Relaxed structures: Ag3Cu3Sn2

In Ag3Cu3Sn2, every Ag atom was replaced by Au or Bi. Each began in the structure of Ag3Cu3Sn2, and the atoms and the lattice relaxed within its symmetry.

Au3Cu3Sn2 (Pmm2), relaxed in PBEsol (VASP):
{"group": "Pmm2", "cell": {"a": 4.24, "b": 5.913, "c": 5.283}, "sites": [["Au", "1c", 0.5, 0, 0.7121], ["Au", "2h", 0.5, 0.26, 0.1563], ["Cu", "1b", 0, 0.5, 0.3002], ["Cu", "2g", 0, 0.2729, 0.8375], ["Sn", "1a", 0, 0, 0.3566], ["Sn", "1d", 0.5, 0.5, 0.6436]]}
